Relaxed structures from a DFT study of Ru on Pb's site in PbTiO3 (P4mm)

They can include metastable forms and reference structures, such as a clean host or a free molecule. Learned potentials proposed many of the starting structures, and made any amorphous part.

A periodic cell (O69Pb22RuTi23, charge +2, atomic moments summing to 1.9 μB), relaxed in r2SCAN:
115
Lattice="-11.5269 3.8423 0 0 -11.5269 4.4826 -3.8423 7.6846 8.9651" pbc="T T T"
Ru -11.53 3.219 0.506
O -1.584 -0.089 1.645
O -9.965 3.751 1.616
O -3.827 -1.809 1.722
O -9.578 -0.004 1.719
O -5.835 0.01 1.668
O -11.537 1.768 1.73
O -3.79 1.773 1.696
O -7.709 2.022 1.711
Ti -5.786 -1.912 2.146
Ti -5.733 1.92 2.138
Ti -1.861 1.933 2.105
Ti -2.02 -1.999 2.234
Ti -9.608 -1.946 2.17
Ti -9.514 1.841 2.215
O -9.617 -5.795 3.915
O -5.8 -5.813 3.916
O -1.95 -5.774 3.913
O -9.592 -1.937 3.922
O -5.795 -1.914 3.9
O -5.75 1.933 3.893
O -1.881 1.903 3.868
O -9.635 5.716 3.859
O -1.97 -1.953 3.979
O -9.56 1.914 3.959
Pb -7.673 -7.656 4.533
Pb -3.825 -7.678 4.58
Pb -11.532 -3.889 4.558
Pb -3.872 -3.868 4.642
Pb -7.702 -3.837 4.596
Pb -11.527 -0.03 4.644
Pb -7.673 -0.004 4.634
Pb -3.862 0.015 4.628
Pb -3.831 3.824 4.569
Pb -11.519 3.886 4.613
Pb -7.654 3.89 4.657
O -5.7 -7.72 6.148
O -11.528 -5.666 6.148
O -1.971 -7.697 6.179
O -7.736 -5.937 6.161
O -3.859 -5.753 6.207
O -9.556 -3.86 6.189
O -5.837 -3.875 6.199
O -1.913 -3.856 6.191
O -11.527 -1.955 6.181
O -7.697 -1.911 6.185
O -3.865 -1.949 6.195
O -9.609 0 6.216
O -5.765 0.011 6.198
O -11.519 1.925 6.194
O -7.671 1.949 6.209
O -3.847 1.925 6.189
O -13.46 3.854 6.185
O -9.602 3.868 6.211
O -11.537 5.781 6.206
O -13.502 7.72 6.249
O -5.715 3.896 6.269
O -7.642 5.794 6.306
Ti -9.658 -5.756 6.581
Ti -5.787 -5.795 6.629
Ti -1.921 -5.773 6.64
Ti -9.616 -1.929 6.648
Ti -5.787 -1.918 6.63
Ti -1.918 -1.913 6.607
Ti -9.606 1.93 6.636
Ti -13.454 5.776 6.648
Ti -5.662 5.859 6.594
Ti -5.766 1.943 6.654
Ti -9.592 5.775 6.671
O -5.812 -5.802 8.386
O -13.418 -1.934 8.398
O -9.63 -1.938 8.409
O -5.786 -1.91 8.387
O -13.445 1.935 8.368
O -5.753 1.934 8.418
O -9.583 1.962 8.404
O -13.471 5.769 8.414
O -9.651 5.808 8.432
O -5.248 6.136 8.363
O -13.914 9.916 8.369
Pb -3.836 -3.776 8.958
Pb -3.839 3.657 9.019
Pb -7.666 7.737 9.029
Pb -11.552 -3.831 9.118
Pb -7.707 -3.835 9.07
Pb -11.529 0 9.074
Pb -7.691 -0.036 9.088
Pb -3.851 -0.037 9.077
Pb -11.558 3.81 9.078
Pb -7.763 3.758 9.083
Pb -11.48 7.616 9.068
O -3.844 -5.722 10.463
O -5.761 -3.827 10.56
O -3.847 -1.919 10.635
O -13.458 0.016 10.576
O -11.536 5.748 10.648
O -9.624 -3.845 10.669
O -7.694 -1.938 10.665
O -9.616 -0.01 10.678
O -5.77 -0.006 10.677
O -11.531 1.925 10.669
O -7.698 1.916 10.65
O -3.849 1.933 10.676
O -13.462 3.833 10.681
O -5.8 3.848 10.673
O -9.569 3.852 10.668
O -11.581 -1.908 10.786
Ti -9.616 -1.93 11.13
Ti -5.753 -1.929 11.118
Ti -13.529 -1.841 11.09
Ti -13.473 1.913 11.132
Ti -9.625 1.905 11.12
Ti -5.78 1.901 11.125
O -9.557 -1.962 12.892
O -5.769 -1.954 12.869

A periodic cell (O69Pb22RuTi23, charge +4), relaxed in r2SCAN:
115
Lattice="-11.5269 3.8423 0 0 -11.5269 4.4826 -3.8423 7.6846 8.9651" pbc="T T T"
Ru -11.51 3.867 0.86
O -1.752 0.012 1.595
O -11.526 2.099 1.599
O -9.767 3.867 1.635
O -3.861 -1.837 1.694
O -9.683 0.001 1.675
O -5.81 0.014 1.657
O -3.843 1.858 1.682
O -7.705 1.988 1.666
Ti -9.646 -1.986 2.087
Ti -2.03 -2.013 2.088
Ti -5.813 -1.901 2.125
Ti -9.528 1.818 2.107
Ti -5.769 1.905 2.127
Ti -2.022 2.012 2.105
O -5.798 -5.802 3.845
O -9.668 -1.972 3.85
O -1.941 -1.931 3.839
O -1.87 -5.856 3.866
O -5.832 -1.972 3.888
O -9.616 1.886 3.855
O -5.781 1.908 3.882
O -1.953 1.915 3.852
O -9.574 5.774 3.977
Pb -7.563 -7.757 4.45
Pb -3.848 -7.673 4.474
Pb -7.629 -3.789 4.515
Pb -11.597 -3.724 4.459
Pb -3.856 -3.852 4.567
Pb -11.525 0.016 4.558
Pb -7.7 -0.006 4.579
Pb -3.859 -0.007 4.584
Pb -11.549 3.822 4.64
Pb -7.664 3.836 4.602
Pb -3.865 3.836 4.603
O -5.761 -7.714 6.086
O -1.865 -7.694 6.148
O -11.502 -5.921 6.125
O -7.732 -5.85 6.141
O -3.837 -5.784 6.138
O -5.804 -3.884 6.09
O -7.719 -1.98 6.11
O -11.541 -1.936 6.1
O -9.67 -3.9 6.156
O -1.927 -3.827 6.172
O -3.839 -1.961 6.171
O -9.628 -0.015 6.166
O -5.786 -0.029 6.163
O -11.567 1.913 6.183
O -7.703 1.9 6.171
O -3.859 1.894 6.168
O -13.473 3.801 6.183
O -9.625 3.821 6.171
O -5.782 3.826 6.188
O -11.549 5.735 6.175
O -7.687 5.744 6.191
O -13.46 7.669 6.16
Ti -5.755 -5.802 6.558
Ti -1.929 -5.742 6.604
Ti -9.627 -1.926 6.579
Ti -5.785 -1.943 6.586
Ti -1.942 -1.934 6.63
Ti -9.612 1.912 6.627
Ti -5.786 1.91 6.603
Ti -13.467 5.766 6.617
Ti -9.601 5.76 6.582
Ti -9.505 -5.675 6.713
Ti -5.778 5.751 6.698
O -5.763 -5.782 8.314
O -5.801 -1.961 8.338
O -9.632 -1.931 8.341
O -13.451 -1.936 8.355
O -9.601 1.938 8.388
O -5.762 1.919 8.375
O -5.851 5.7 8.445
O -13.478 5.799 8.38
O -9.61 5.769 8.361
O -13.361 9.523 8.363
O -13.461 1.914 8.478
Pb -3.832 3.805 8.943
Pb -3.992 -3.994 9.033
Pb -11.43 -0.133 8.986
Pb -7.695 -0.029 9.044
Pb -3.994 0.066 8.965
Pb -7.706 3.804 8.996
Pb -11.416 3.949 8.988
Pb -11.548 7.666 8.974
Pb -7.758 7.667 8.954
Pb -11.57 -3.854 9.074
Pb -7.669 -3.833 9.087
Ti -13.467 1.895 10.374
O -11.529 -1.929 10.607
O -7.693 -1.927 10.645
O -3.842 -1.91 10.595
O -13.438 0.006 10.607
O -9.614 -0.007 10.613
O -5.779 -0.01 10.6
O -11.551 1.928 10.625
O -7.687 1.935 10.642
O -3.865 1.897 10.576
O -13.454 3.806 10.65
O -9.61 3.87 10.622
O -11.557 5.776 10.624
O -3.864 -5.797 10.66
O -5.794 -3.865 10.662
O -9.617 -3.848 10.67
O -5.717 3.844 10.659
Ti -9.634 1.927 11.044
Ti -13.461 -1.911 11.103
Ti -9.605 -1.932 11.067
Ti -5.751 -1.939 11.114
Ti -5.779 1.892 11.06
O -3.735 -3.727 12.68
O -9.654 -1.882 12.842
O -5.842 -1.823 12.854

A periodic cell (O69Pb22RuTi23, charge -2), relaxed in r2SCAN:
115
Lattice="-11.5269 3.8423 0 0 -11.5269 4.4826 -3.8423 7.6846 8.9651" pbc="T T T"
O -3.848 -1.948 1.674
O -9.583 -0.011 1.678
O -5.742 0.001 1.683
O -2.05 0.005 1.661
O -11.521 1.795 1.654
O -7.665 1.906 1.677
O -3.853 1.949 1.679
Ru -11.525 3.846 1.682
O -9.473 3.848 1.654
Ti -9.598 -1.905 2.126
Ti -5.742 -1.912 2.13
Ti -1.901 -1.905 2.141
Ti -9.614 1.942 2.144
Ti -5.76 1.928 2.14
Ti -1.906 1.912 2.149
O -5.773 -5.756 3.887
O -1.914 -5.756 3.888
O -9.545 -5.698 3.91
O -9.601 -1.912 3.887
O -5.74 -1.906 3.891
O -1.928 -1.931 3.908
O -9.588 1.915 3.911
O -5.759 1.927 3.903
O -1.931 1.94 3.918
O -9.587 5.776 3.916
Pb -7.697 -7.686 4.542
Pb -11.524 -3.857 4.538
Pb -11.52 3.844 4.473
Pb -3.831 -7.693 4.598
Pb -7.695 -3.853 4.588
Pb -3.834 -3.835 4.58
Pb -11.525 0.002 4.602
Pb -7.686 0.009 4.585
Pb -3.833 0.005 4.598
Pb -7.674 3.851 4.612
Pb -3.833 3.852 4.6
O -11.524 -5.632 6.138
O -5.779 -7.677 6.163
O -1.933 -7.667 6.158
O -3.848 -5.751 6.158
O -7.672 -5.733 6.158
O -9.586 -3.822 6.159
O -5.752 -3.835 6.159
O -1.931 -3.846 6.154
O -11.523 -1.911 6.158
O -7.672 -1.904 6.168
O -3.838 -1.931 6.155
O -9.588 -0.005 6.157
O -5.74 0.001 6.162
O -11.523 1.878 6.211
O -7.672 1.904 6.167
O -3.843 1.941 6.169
O -13.486 3.844 6.215
O -9.556 3.84 6.213
O -5.769 3.849 6.179
O -11.523 5.809 6.214
O -7.674 5.78 6.172
O -13.461 7.694 6.176
Ti -9.615 -5.772 6.63
Ti -5.771 -5.762 6.612
Ti -1.923 -5.77 6.609
Ti -9.601 -1.928 6.616
Ti -5.755 -1.925 6.613
Ti -1.912 -1.917 6.621
Ti -9.611 1.922 6.627
Ti -5.759 1.92 6.621
Ti -13.435 5.757 6.631
Ti -9.609 5.752 6.628
Ti -5.759 5.777 6.668
O -5.761 -5.756 8.373
O -13.453 -1.919 8.369
O -9.606 -1.926 8.377
O -5.748 -1.928 8.371
O -13.458 1.901 8.381
O -9.607 1.897 8.386
O -5.76 1.91 8.379
O -5.821 5.71 8.409
O -13.449 5.764 8.39
O -9.59 5.756 8.386
O -13.386 9.551 8.406
Pb -3.836 3.86 9.026
Pb -7.665 7.697 9.026
Pb -7.677 -3.852 9.078
Pb -11.536 -3.836 9.096
Pb -3.844 -3.846 9.112
Pb -11.54 0.001 9.075
Pb -7.672 -0.007 9.08
Pb -3.834 -0.007 9.081
Pb -11.529 3.84 9.081
Pb -7.673 3.858 9.073
Pb -11.528 7.699 9.081
O -9.588 -3.837 10.649
O -7.678 -1.912 10.647
O -9.612 -0.005 10.642
O -5.755 -0.001 10.644
O -11.53 1.915 10.642
O -7.687 1.9 10.65
O -3.837 1.92 10.64
O -13.443 3.841 10.643
O -9.614 3.833 10.647
O -5.775 3.826 10.639
O -11.515 5.75 10.647
O -3.845 -5.766 10.676
O -5.77 -3.835 10.671
O -11.528 -1.928 10.651
O -3.839 -1.91 10.669
O -13.435 -0.002 10.668
Ti -13.457 -1.913 11.148
Ti -9.601 -1.922 11.094
Ti -5.752 -1.922 11.14
Ti -13.453 1.918 11.134
Ti -9.607 1.923 11.095
Ti -5.758 1.934 11.094
O -9.602 -1.921 12.852
O -5.821 -1.858 12.882

A periodic cell (O69Pb22RuTi23, charge -1, atomic moments summing to 0.9 μB), relaxed in r2SCAN:
115
Lattice="-11.5269 3.8423 0 0 -11.5269 4.4826 -3.8423 7.6846 8.9651" pbc="T T T"
O -3.858 -1.958 1.676
O -9.575 -0.021 1.687
O -5.737 -0.002 1.695
O -7.661 1.895 1.683
O -3.858 1.955 1.686
O -2.06 0.003 1.762
O -11.522 1.782 1.761
Ru -11.525 3.844 1.799
O -9.463 3.848 1.76
Ti -9.603 -1.92 2.147
Ti -5.756 -1.918 2.141
Ti -5.759 1.928 2.148
Ti -1.936 -1.939 2.162
Ti -9.582 1.91 2.164
Ti -1.935 1.943 2.173
O -5.774 -5.756 3.91
O -1.918 -5.756 3.906
O -1.977 -1.97 3.92
O -9.606 -1.91 3.907
O -5.744 -1.91 3.901
O -9.542 1.874 3.922
O -5.761 1.927 3.911
O -1.972 1.982 3.931
O -9.546 5.819 3.927
O -9.567 -5.717 3.957
Pb -7.702 -7.68 4.575
Pb -3.848 -7.677 4.604
Pb -11.53 -3.862 4.568
Pb -7.684 -3.834 4.601
Pb -3.849 -3.836 4.59
Pb -11.526 -0.008 4.586
Pb -7.677 0.005 4.596
Pb -3.849 0.01 4.587
Pb -7.66 3.856 4.606
Pb -3.842 3.864 4.615
Pb -11.52 3.853 4.653
O -11.527 1.931 6.148
O -5.785 -7.671 6.186
O -1.945 -7.661 6.17
O -7.664 -5.72 6.173
O -3.846 -5.743 6.179
O -11.525 -5.623 6.241
O -9.581 -3.815 6.17
O -5.752 -3.824 6.183
O -1.919 -3.84 6.168
O -11.526 -1.918 6.173
O -7.679 -1.896 6.19
O -3.842 -1.908 6.173
O -9.608 0.002 6.173
O -5.75 0.009 6.179
O -7.679 1.922 6.191
O -3.841 1.928 6.19
O -13.439 3.848 6.153
O -9.607 3.844 6.156
O -5.762 3.848 6.203
O -11.525 5.763 6.16
O -7.673 5.766 6.202
O -13.448 7.695 6.209
Ti -5.762 -5.752 6.633
Ti -1.922 -5.762 6.625
Ti -9.605 -1.92 6.636
Ti -5.762 -1.914 6.636
Ti -1.931 -1.927 6.61
Ti -9.6 1.911 6.62
Ti -5.76 1.924 6.645
Ti -13.455 5.775 6.63
Ti -9.59 5.773 6.625
Ti -9.584 -5.739 6.651
Ti -5.745 5.777 6.697
O -5.765 -5.751 8.394
O -13.451 -1.919 8.385
O -9.612 -1.927 8.396
O -5.754 -1.92 8.394
O -13.452 1.912 8.367
O -9.624 1.909 8.376
O -5.76 1.91 8.402
O -5.798 5.72 8.44
O -13.446 5.751 8.386
O -9.599 5.752 8.38
O -13.407 9.57 8.447
Pb -11.537 -3.818 9.094
Pb -7.669 -3.839 9.096
Pb -3.842 -3.842 9.127
Pb -11.547 -0.002 9.102
Pb -7.68 -0.015 9.103
Pb -3.842 -0.015 9.105
Pb -11.539 3.826 9.104
Pb -7.685 3.837 9.084
Pb -3.842 3.862 9.06
Pb -11.518 7.686 9.089
Pb -7.652 7.694 9.052
O -5.788 3.817 10.649
O -3.84 -5.768 10.7
O -9.606 -3.836 10.675
O -5.77 -3.843 10.698
O -11.535 -1.922 10.681
O -7.682 -1.916 10.683
O -3.842 -1.918 10.693
O -13.44 0 10.693
O -9.617 -0.002 10.663
O -5.759 -0.01 10.674
O -11.54 1.913 10.674
O -7.694 1.896 10.668
O -3.84 1.922 10.661
O -13.451 3.832 10.674
O -9.617 3.83 10.66
O -11.521 5.746 10.659
Ti -9.606 -1.915 11.123
Ti -9.614 1.922 11.119
Ti -5.765 1.918 11.112
Ti -13.459 -1.907 11.185
Ti -5.751 -1.932 11.174
Ti -13.463 1.912 11.178
O -9.604 -1.916 12.88
O -5.806 -1.881 12.918

A periodic cell (O69Pb22RuTi23, charge +1, atomic moments summing to 2.9 μB), relaxed in r2SCAN:
115
Lattice="-11.5269 3.8423 0 0 -11.5269 4.4826 -3.8423 7.6846 8.9651" pbc="T T T"
Ru -11.517 3.852 1.278
O -1.907 0.009 1.619
O -11.52 1.932 1.611
O -9.599 3.85 1.619
O -3.858 -1.909 1.674
O -9.609 -0.02 1.683
O -5.757 0.013 1.678
O -7.659 1.935 1.678
O -3.845 1.923 1.683
Ti -9.611 -1.951 2.141
Ti -2.011 -2.015 2.082
Ti -5.785 -1.903 2.129
Ti -9.506 1.83 2.088
Ti -5.752 1.934 2.145
Ti -2 2.032 2.103
O -1.936 -1.936 3.831
O -9.582 1.907 3.837
O -5.76 -5.762 3.905
O -1.901 -5.777 3.897
O -9.611 -1.933 3.9
O -5.767 -1.909 3.889
O -5.757 1.928 3.901
O -1.929 1.95 3.851
O -9.571 5.784 3.85
O -1.988 -9.535 3.969
O -9.519 -5.691 3.982
Pb -7.646 -7.667 4.519
Pb -3.854 -7.639 4.539
Pb -11.512 -3.797 4.529
Pb -7.637 -3.793 4.555
Pb -3.838 -3.823 4.59
Pb -11.513 0.018 4.583
Pb -7.662 0.012 4.608
Pb -3.838 0.015 4.593
Pb -11.512 3.857 4.621
Pb -7.652 3.862 4.611
Pb -3.835 3.882 4.633
O -11.515 -5.759 6.11
O -5.749 -7.676 6.166
O -1.9 -7.651 6.172
O -7.647 -5.76 6.173
O -3.818 -5.75 6.164
O -9.601 -3.808 6.178
O -5.749 -3.833 6.17
O -1.91 -3.821 6.153
O -11.512 -1.902 6.164
O -7.676 -1.906 6.186
O -3.83 -1.911 6.16
O -9.597 0.019 6.17
O -5.748 0.007 6.173
O -11.517 1.929 6.166
O -7.678 1.928 6.186
O -3.832 1.931 6.183
O -9.59 3.847 6.172
O -5.756 3.847 6.198
O -13.442 3.85 6.166
O -11.518 5.773 6.174
O -7.672 5.766 6.191
O -13.437 7.688 6.197
Ti -5.714 -5.754 6.631
Ti -9.491 -5.655 6.585
Ti -1.901 -5.717 6.626
Ti -9.596 -1.881 6.642
Ti -5.748 -1.916 6.632
Ti -1.917 -1.91 6.632
Ti -9.601 1.928 6.641
Ti -5.754 1.922 6.636
Ti -13.442 5.768 6.639
Ti -9.591 5.769 6.627
Ti -5.748 5.769 6.71
O -5.727 -5.75 8.386
O -13.441 -1.886 8.381
O -9.602 -1.897 8.399
O -5.735 -1.926 8.388
O -13.449 1.919 8.386
O -9.607 1.931 8.399
O -5.748 1.923 8.397
O -13.446 5.765 8.398
O -9.593 5.774 8.389
O -5.833 5.693 8.454
O -13.362 9.532 8.454
Pb -7.718 3.805 9.03
Pb -3.837 3.804 8.999
Pb -11.495 7.654 9.019
Pb -7.693 7.696 8.996
Pb -11.53 -3.814 9.094
Pb -7.64 -3.832 9.107
Pb -11.543 0.004 9.11
Pb -7.669 -0.023 9.095
Pb -3.838 -0.045 9.096
Pb -11.546 3.811 9.095
Pb -3.83 -3.842 9.158
O -3.837 1.915 10.649
O -5.747 3.821 10.644
O -3.832 -5.774 10.73
O -9.595 -3.84 10.661
O -5.769 -3.845 10.724
O -11.522 -1.922 10.677
O -7.671 -1.92 10.675
O -3.832 -1.913 10.731
O -13.424 0 10.733
O -9.599 0.006 10.673
O -5.755 -0.015 10.675
O -11.526 1.925 10.685
O -7.676 1.92 10.663
O -13.444 3.828 10.681
O -9.603 3.85 10.659
O -11.533 5.765 10.654
Ti -9.596 -1.915 11.105
Ti -9.602 1.933 11.107
Ti -5.755 1.891 11.103
Ti -13.444 -1.914 11.194
Ti -5.744 -1.935 11.192
Ti -13.447 1.906 11.204
O -9.595 -1.918 12.868

A periodic cell (O69Pb22RuTi23, charge +3, atomic moments summing to 0.9 μB), relaxed in r2SCAN:
115
Lattice="-11.5269 3.8423 0 0 -11.5269 4.4826 -3.8423 7.6846 8.9651" pbc="T T T"
Ru -11.473 3.862 0.941
O -11.514 1.945 1.584
O -3.839 -1.838 1.699
O -9.623 -0.027 1.676
O -5.801 0.012 1.668
O -1.735 0.005 1.664
O -3.826 1.859 1.689
O -7.712 1.98 1.686
O -9.774 3.849 1.814
Ti -9.635 -1.983 2.106
Ti -1.985 -2.01 2.102
Ti -5.789 -1.904 2.132
Ti -9.557 1.805 2.143
Ti -5.76 1.908 2.127
Ti -1.973 2.01 2.101
O -1.926 1.945 3.85
O -5.811 -5.797 3.866
O -1.903 -5.829 3.893
O -9.631 -1.95 3.865
O -5.808 -1.959 3.894
O -1.92 -1.949 3.855
O -9.63 1.839 3.892
O -5.766 1.919 3.882
O -9.585 5.825 3.994
Pb -7.605 -7.762 4.506
Pb -3.845 -7.675 4.495
Pb -11.587 -3.798 4.504
Pb -7.643 -3.781 4.53
Pb -3.854 -3.849 4.571
Pb -11.524 -0.003 4.568
Pb -7.696 -0.002 4.572
Pb -3.85 0.005 4.585
Pb -11.542 3.832 4.646
Pb -7.658 3.849 4.603
Pb -3.854 3.842 4.601
O -5.767 -7.708 6.101
O -1.907 -7.674 6.135
O -11.481 -5.754 6.081
O -7.753 -5.845 6.139
O -3.855 -5.761 6.149
O -5.815 -3.87 6.101
O -11.538 -1.944 6.128
O -7.703 -1.942 6.11
O -9.608 -3.859 6.159
O -1.924 -3.821 6.182
O -3.833 -1.954 6.173
O -9.628 -0.009 6.17
O -5.765 -0.015 6.156
O -11.565 1.918 6.185
O -7.697 1.906 6.163
O -3.85 1.904 6.168
O -13.465 3.81 6.178
O -9.622 3.829 6.163
O -5.781 3.836 6.184
O -11.543 5.745 6.179
O -7.682 5.751 6.193
O -13.457 7.68 6.171
Ti -5.774 -5.791 6.559
Ti -1.935 -5.742 6.602
Ti -9.621 -1.92 6.587
Ti -5.782 -1.929 6.588
Ti -1.936 -1.928 6.63
Ti -9.607 1.914 6.618
Ti -5.781 1.919 6.603
Ti -13.461 5.774 6.628
Ti -9.594 5.769 6.592
Ti -9.545 -5.657 6.727
Ti -5.769 5.763 6.703
O -5.782 -5.777 8.315
O -5.807 -1.942 8.339
O -13.458 -1.94 8.353
O -9.62 -1.924 8.351
O -9.597 1.936 8.377
O -5.779 1.912 8.371
O -5.832 5.71 8.449
O -13.455 5.783 8.387
O -9.602 5.759 8.368
O -13.359 9.527 8.371
O -13.453 1.927 8.477
Pb -3.991 -3.984 9.034
Pb -11.429 -0.131 8.992
Pb -3.992 0.092 8.981
Pb -7.692 3.802 9.023
Pb -11.406 3.95 8.999
Pb -3.828 3.863 8.984
Pb -11.547 7.671 9.002
Pb -7.717 7.67 8.994
Pb -11.567 -3.844 9.085
Pb -7.676 -3.82 9.093
Pb -7.693 -0.019 9.059
Ti -13.474 1.899 10.376
O -3.854 -1.9 10.547
O -11.531 -1.919 10.622
O -13.44 0.004 10.575
O -9.623 -0.007 10.624
O -5.775 -0.005 10.613
O -11.554 1.927 10.629
O -3.862 1.909 10.614
O -9.592 3.861 10.635
O -11.535 5.752 10.633
O -3.864 -5.79 10.659
O -5.791 -3.858 10.669
O -9.613 -3.838 10.69
O -7.692 -1.918 10.661
O -7.697 1.913 10.658
O -13.458 3.803 10.663
O -5.763 3.826 10.66
Ti -13.466 -1.9 11.113
Ti -9.608 -1.924 11.094
Ti -5.749 -1.935 11.122
Ti -9.637 1.922 11.067
Ti -5.781 1.896 11.092
O -15.096 0.358 12.755
O -9.66 -1.874 12.865
O -5.851 -1.809 12.862

A periodic cell (O69Pb22RuTi23, charge -1, atomic moments summing to 1 μB), relaxed in r2SCAN:
115
Lattice="-11.5269 3.8423 0 0 -11.5269 4.4826 -3.8423 7.6846 8.9651" pbc="T T T"
O -2.068 0.006 1.647
Ru -11.524 3.848 1.605
O -9.454 3.852 1.648
O -3.866 -1.958 1.66
O -9.584 -0.01 1.681
O -5.737 0.002 1.685
O -11.522 1.847 1.723
O -7.655 1.897 1.667
O -3.863 1.96 1.666
Ti -9.604 -1.914 2.137
Ti -5.76 -1.912 2.13
Ti -1.953 -1.924 2.101
Ti -9.568 1.925 2.116
Ti -5.759 1.932 2.142
Ti -1.947 1.929 2.115
O -5.766 -5.75 3.893
O -1.906 -5.759 3.894
O -9.546 -5.699 3.947
O -9.613 -1.913 3.898
O -5.745 -1.906 3.89
O -1.946 -1.914 3.862
O -9.574 1.932 3.877
O -5.76 1.931 3.904
O -1.942 1.927 3.877
O -9.574 5.766 3.874
Pb -7.681 -7.682 4.528
Pb -3.845 -7.672 4.579
Pb -11.523 -3.826 4.556
Pb -7.674 -3.828 4.577
Pb -3.838 -3.825 4.575
Pb -11.524 0.014 4.592
Pb -7.675 0.013 4.594
Pb -3.835 0.007 4.589
Pb -11.521 3.851 4.577
Pb -7.666 3.857 4.611
Pb -3.839 3.863 4.611
O -5.782 -7.671 6.165
O -1.931 -7.665 6.154
O -11.52 -5.68 6.2
O -7.654 -5.714 6.152
O -3.839 -5.747 6.156
O -9.587 -3.815 6.158
O -5.743 -3.826 6.16
O -1.924 -3.835 6.151
O -11.522 -1.907 6.156
O -7.673 -1.899 6.175
O -3.835 -1.918 6.159
O -9.596 0.007 6.158
O -5.745 0.006 6.169
O -11.525 1.904 6.19
O -7.675 1.915 6.182
O -3.839 1.937 6.175
O -13.47 3.849 6.201
O -9.575 3.843 6.198
O -5.763 3.849 6.193
O -11.526 5.792 6.194
O -7.674 5.774 6.193
O -13.455 7.692 6.184
Ti -5.753 -5.753 6.615
Ti -1.92 -5.757 6.61
Ti -9.563 -5.745 6.594
Ti -9.599 -1.913 6.622
Ti -5.753 -1.919 6.622
Ti -1.92 -1.917 6.626
Ti -9.606 1.922 6.634
Ti -5.755 1.922 6.631
Ti -13.446 5.766 6.64
Ti -9.604 5.76 6.633
Ti -5.752 5.772 6.698
O -5.752 -5.75 8.376
O -13.453 -1.912 8.369
O -9.607 -1.92 8.382
O -5.745 -1.927 8.38
O -13.459 1.905 8.383
O -9.615 1.905 8.391
O -5.748 1.915 8.39
O -5.814 5.706 8.44
O -13.459 5.768 8.398
O -9.605 5.755 8.39
O -13.384 9.545 8.433
Pb -3.838 3.835 9.047
Pb -7.68 7.702 9.007
Pb -11.539 -3.832 9.092
Pb -7.664 -3.85 9.09
Pb -3.843 -3.847 9.128
Pb -11.546 -0.002 9.091
Pb -7.673 -0.016 9.088
Pb -3.84 -0.021 9.095
Pb -11.54 3.828 9.097
Pb -7.692 3.836 9.063
Pb -11.517 7.683 9.068
O -9.596 -3.842 10.648
O -3.84 1.922 10.648
O -9.621 3.833 10.649
O -5.777 3.826 10.636
O -3.842 -5.769 10.698
O -5.769 -3.843 10.694
O -11.533 -1.93 10.659
O -7.677 -1.918 10.659
O -3.84 -1.916 10.693
O -13.436 -0.004 10.695
O -9.611 -0.004 10.651
O -5.757 -0.006 10.662
O -11.537 1.914 10.664
O -7.687 1.903 10.654
O -13.449 3.836 10.668
O -11.525 5.754 10.655
Ti -9.604 -1.921 11.096
Ti -9.61 1.925 11.1
Ti -5.762 1.923 11.1
Ti -13.457 -1.916 11.174
Ti -5.749 -1.927 11.164
Ti -13.458 1.913 11.169
O -9.604 -1.923 12.853
O -5.823 -1.861 12.906

A periodic cell (O36Pb11RuTi12, charge +4), relaxed in HSE06:
60
Lattice="7.6846 -3.8423 4.4826 3.8423 7.6846 -4.4826 -3.8423 7.6846 4.4826" pbc="T T T"
Ru 3.904 7.754 -3.565
O 3.895 5.981 -2.883
Ti 5.903 5.706 -2.33
O 1.936 5.755 -0.683
O 5.795 5.699 -0.606
O 1.942 9.698 -0.628
Pb 0.166 11.691 -0.055
Pb 0.161 7.595 0.026
Pb 3.933 3.943 0.119
Pb 7.685 3.877 0.051
Pb 7.709 7.717 0.124
Pb 3.901 11.546 0.124
Pb 3.891 7.726 0.21
O 5.793 0.06 1.592
O 9.828 3.888 1.622
O 0.038 5.785 1.593
O 0.019 9.62 1.629
O 1.783 0.057 1.687
O 0.057 1.794 1.676
O 3.827 1.901 1.736
O 7.717 1.993 1.676
O 1.891 3.836 1.749
O 5.755 3.874 1.684
O 3.872 5.745 1.719
O 1.954 7.699 1.663
O 3.856 9.63 1.708
O 1.896 11.586 1.681
O 7.696 5.72 1.761
O 5.777 7.64 1.766
Ti 9.555 1.818 2.076
Ti 5.772 1.94 2.133
Ti 1.916 5.786 2.137
Ti 9.54 5.888 2.14
Ti 1.909 9.626 2.103
Ti 5.761 5.785 2.186
Ti 5.78 9.651 2.213
Ti 2.045 2.054 2.252
O -1.785 5.73 3.845
O 1.926 9.636 3.837
O 5.759 -1.745 3.874
O 5.836 1.844 3.852
O 1.848 5.868 3.858
O 5.733 9.585 3.916
O 1.979 1.969 3.973
O 5.802 5.801 4.013
Pb 7.622 0.095 4.513
Pb 0.106 7.638 4.527
Pb 3.737 7.809 4.464
Pb 3.763 3.774 4.662
Ti 5.819 5.774 5.896
O 5.812 3.895 6.116
O 3.921 5.855 6.14
O 5.841 0.019 6.164
O 3.874 1.904 6.203
O 1.934 3.895 6.217
O 0.025 5.877 6.201
O 5.883 7.699 6.178
Ti 5.803 2 6.622
Ti 2.015 5.815 6.66
O 3.994 3.993 8.278
